Ti5SiN8 (R-3m)

Ti5SiN8 was modelled from Ge5SiN8 (R-3m; itself made from Ge3N4 by substitution) by replacing Ge by Ti.

How was it computed?
The geometry is from PBE (ABINIT, 46 Ha cutoff) under symmetry constraints. Single-point runs followed with r2SCAN+rVV10 (VASP). Values from the machine-learned potential PET-MAD-S 1.6 follow a separate relaxation.

Computing times, on virtual CPUs of a shared server
Method | k-points | One run
PBE (ABINIT) | 5×5×5 | 7.2 min on 16 CPUs
r2SCAN+rVV10 (VASP) | 5×5×5 | not given
PET-MAD-S 1.6 | n/a | under 1 s on 1 CPU
One run is the wall time to compute the 14-atom cell from scratch, at fixed geometry with those k-points, plus any analysis of its bands, orbitals and charges, which differs between methods.

Where are the atoms?
The crystal is trigonal, R-3m (No. 166, hexagonal axes), with a = 5.980 Å, c = 14.369 Å. Its sites are N 18h (0.1513, 0.3025, 0.0812), 6c (0, 0, 0.2447); Si 3a (0, 0, 0); Ti 9d (0, 1/2, 1/2), 6c (0, 0, 0.3755). Si has 6 N at 1.95 Å.

What does the calculation predict?
Band gap (eV): r2SCAN+rVV10 gives 0.68
Formation energy (eV/atom): PBE gives −1.204, PET-MAD-S 1.6 gives −1.467
Volume per atom (Å³): PBE gives 10.60, PET-MAD-S 1.6 gives 10.46
Bulk modulus (GPa): PET-MAD-S 1.6 gives 235

Local-orbital PBE in the program CP2K disagrees on the band gap, giving 0.34 eV.

What is known of its stability?
At 0 K, PET-MAD-S 1.6 finds no imaginary vibration at the zone centre.